Relaxed structures: BaPbO2

A uniaxial stress strained BaPbO2 along [100]. Positive strain is tensile. Indices refer to the conventional cell of the ordered crystal (Pma2). The atoms and the rest of the lattice relaxed, so that the only stress is the imposed one.

BaPbO2 (Pma2), +1% uniaxial strain along [100], relaxed in rev-vdW-DF2 (VASP):
{"group": "Pma2", "cell": {"a": 5.294, "b": 5.576, "c": 5.439}, "sites": [["Ba", "2c", 0.25, 0.2504, 0.2656], ["O", "2c", 0.25, 0.3326, 0.7706], ["O", "2c", 0.25, 0.7542, 0.1882], ["Pb", "2c", 0.25, 0.7354, 0.7756]]}

BaPbO2 (Pma2), +2% uniaxial strain along [100], relaxed in rev-vdW-DF2 (VASP):
{"group": "Pma2", "cell": {"a": 5.346, "b": 5.563, "c": 5.422}, "sites": [["Ba", "2c", 0.25, 0.25, 0.2648], ["O", "2c", 0.25, 0.3312, 0.7694], ["O", "2c", 0.25, 0.7522, 0.19], ["Pb", "2c", 0.25, 0.7347, 0.7757]]}

BaPbO2 (Pma2), +3% uniaxial strain along [100], relaxed in rev-vdW-DF2 (VASP):
{"group": "Pma2", "cell": {"a": 5.399, "b": 5.55, "c": 5.408}, "sites": [["Ba", "2c", 0.25, 0.2497, 0.2641], ["O", "2c", 0.25, 0.3299, 0.7687], ["O", "2c", 0.25, 0.7511, 0.1914], ["Pb", "2c", 0.25, 0.7341, 0.7758]]}

BaPbO2 (Pma2), +3% uniaxial strain along [100], other dimensions held, relaxed in rev-vdW-DF2 (VASP):
{"group": "Pma2", "cell": {"a": 5.399, "b": 5.592, "c": 5.454}, "sites": [["Ba", "2c", 0.25, 0.2501, 0.2632], ["O", "2c", 0.25, 0.3308, 0.7698], ["O", "2c", 0.25, 0.7509, 0.1897], ["Pb", "2c", 0.25, 0.7321, 0.7772]]}
